Relaxed structures: MnAs

The crystal structure of MnAs was changed from Pnma to zinc blende, wurtzite or P63/mmc. The composition was held, and the atoms and the lattice relaxed within each structure's symmetry.

MnAs (P63/mmc), started as wurtzite, spin-polarized, not the ground state, unstable to distortion according to a learned potential, relaxed in PBEsol (GPAW):
{"group": "P6_3/mmc", "cell": {"a": 4.221, "c": 4.87}, "sites": [["As", "2c", "1/3", "2/3", 0.25], ["Mn", "2d", "1/3", "2/3", 0.75]]}
